Relaxed structures: IrIn3

In IrIn3, one In atom in 18 (3-fold site) was replaced by Sn or Hg. All runs used one cell of 24 atoms, in which the atoms and the lattice relaxed.

Sn substituting for In (3-fold site) in IrIn3 (Cmcm), 1 in 18, relaxed in r2SCAN:
{"group": "Amm2", "cell": {"a": 8.724, "b": 12.042, "c": 9.566}, "sites": [["In", "2a", 0, 0, 0.2733], ["In", "4c", 0.2008, 0, 0.9802], ["In", "4c", 0.297, 0, 0.69], ["In", "4d", 0, 0.1664, 0.7736], ["In", "4e", 0.5, 0.1645, 0.8936], ["In", "8f", 0.1974, 0.1666, 0.4764], ["In", "8f", 0.3001, 0.1697, 0.1873], ["Ir", "2a", 0, 0, 0.5619], ["Ir", "2b", 0.5, 0, 0.1124], ["Ir", "4d", 0, 0.1659, 0.0619], ["Ir", "4e", 0.5, 0.1638, 0.6016], ["Sn", "2b", 0.5, 0, 0.3961]]}

Sn substituting for In (3-fold site) in IrIn3 (Cmcm), 1 in 18, relaxed in PBEsol:
{"group": "Amm2", "cell": {"a": 8.673, "b": 11.884, "c": 9.561}, "sites": [["In", "2a", 0, 0, 0.274], ["In", "4c", 0.2013, 0, 0.979], ["In", "4c", 0.2966, 0, 0.691], ["In", "4d", 0, 0.1663, 0.7743], ["In", "4e", 0.5, 0.1647, 0.8931], ["In", "8f", 0.1983, 0.1665, 0.4755], ["In", "8f", 0.2994, 0.1697, 0.1883], ["Ir", "2a", 0, 0, 0.563], ["Ir", "2b", 0.5, 0, 0.1103], ["Ir", "4d", 0, 0.1661, 0.063], ["Ir", "4e", 0.5, 0.1639, 0.6009], ["Sn", "2b", 0.5, 0, 0.3949]]}

Hg substituting for In (3-fold site) in IrIn3 (Cmcm), 1 in 18, relaxed in r2SCAN:
{"group": "Amm2", "cell": {"a": 8.658, "b": 11.966, "c": 9.679}, "sites": [["Hg", "2b", 0.5, 0, 0.3877], ["In", "2a", 0, 0, 0.2762], ["In", "4c", 0.1988, 0, 0.9757], ["In", "4c", 0.3035, 0, 0.6865], ["In", "4d", 0, 0.1669, 0.7752], ["In", "4e", 0.5, 0.169, 0.891], ["In", "8f", 0.2019, 0.167, 0.4796], ["In", "8f", 0.3008, 0.1631, 0.1905], ["Ir", "2a", 0, 0, 0.564], ["Ir", "2b", 0.5, 0, 0.0929], ["Ir", "4d", 0, 0.1668, 0.0636], ["Ir", "4e", 0.5, 0.17, 0.6073]]}

Hg substituting for In (3-fold site) in IrIn3 (Cmcm), 1 in 18, relaxed in PBEsol:
{"group": "Amm2", "cell": {"a": 8.623, "b": 11.796, "c": 9.656}, "sites": [["Hg", "2b", 0.5, 0, 0.3875], ["In", "2a", 0, 0, 0.2769], ["In", "4c", 0.1995, 0, 0.9749], ["In", "4c", 0.3025, 0, 0.6877], ["In", "4d", 0, 0.1671, 0.7759], ["In", "4e", 0.5, 0.169, 0.89], ["In", "8f", 0.2023, 0.167, 0.4786], ["In", "8f", 0.3008, 0.1632, 0.1915], ["Ir", "2a", 0, 0, 0.5651], ["Ir", "2b", 0.5, 0, 0.0926], ["Ir", "4d", 0, 0.1666, 0.065], ["Ir", "4e", 0.5, 0.1694, 0.6052]]}
